Computed properties of Pd4Pt4Zn3 (Cm)

Pd4Pt4Zn3 was modelled from Pd8Cu3 (C2/m) by replacing Cu by Zn, then replacing 50% of the Pd by Pt in an ordered pattern.

Method
VASP relaxed the cell in r2SCAN, with PBE PAW potentials (Zn, Pd, Pt), a 450 eV cutoff, Gaussian smearing of 0.1 eV. A copy was also relaxed with PBEsol (VASP) and the machine-learned potential PET-OMAD-S.

Computing times, on virtual CPUs of a shared Intel Xeon server
Method | k-points | One run
r2SCAN (VASP) | 10×10×4 | 6.1 min on 16 CPUs
PBEsol (VASP) | 10×10×4 | 3.5 min on 6 CPUs
MS-B86bl (VASP) | 10×10×4 | 6.1 min on 16 CPUs
PET-OMAD-S | n/a | under 1 s on 1 CPU
One run is the wall time to compute the 11-atom cell from scratch, at fixed geometry with those k-points, plus any analysis of its bands, orbitals and charges, which differs between methods.

The density of states is a broadened average over interpolated bands, and can be 20% or more from the value at the Fermi level itself.

Structure
The crystal is monoclinic (Cm). Its primitive cell in POSCAR format:
Pd4Pt4Zn3
1.0
4.3582 -1.9223 -0.0572
4.3582 1.9223 -0.0572
-2.6516 0 9.6979
Zn Pt Pd
3 4 4
Direct
0.9967 0.9967 0.9987
0.0928 0.0928 0.6413
0.91 0.91 0.3603
0.1887 0.1887 0.2754
0.72 0.72 0.0878
0.3708 0.3708 0.5452
0.5435 0.5435 0.8167
0.8146 0.8146 0.7261
0.273 0.273 0.9107
0.6348 0.6348 0.455
0.455 0.455 0.1827

Stability
At 0 K, PET-OMAD-S finds no imaginary vibration in a supercell of 44 atoms. Its r2SCAN energy of mixing from Pd8Zn3 and Pt8Zn3 in the C2/m structure is −12 meV/atom.

Properties
Method | Formation energy (eV/atom) | Volume per atom (Å³) | Bulk modulus (GPa) | Density of states within 0.4 eV of E_F (states/eV per atom)
r2SCAN | −0.350 | 14.72 | n/a | 0.75
PBEsol | −0.318 | 14.40 | n/a | 0.80
PET-OMAD-S | −0.326 | 14.35 | 194 | n/a

It has no band gap in r2SCAN, and the states at the Fermi level are mainly Pt d and Pd d.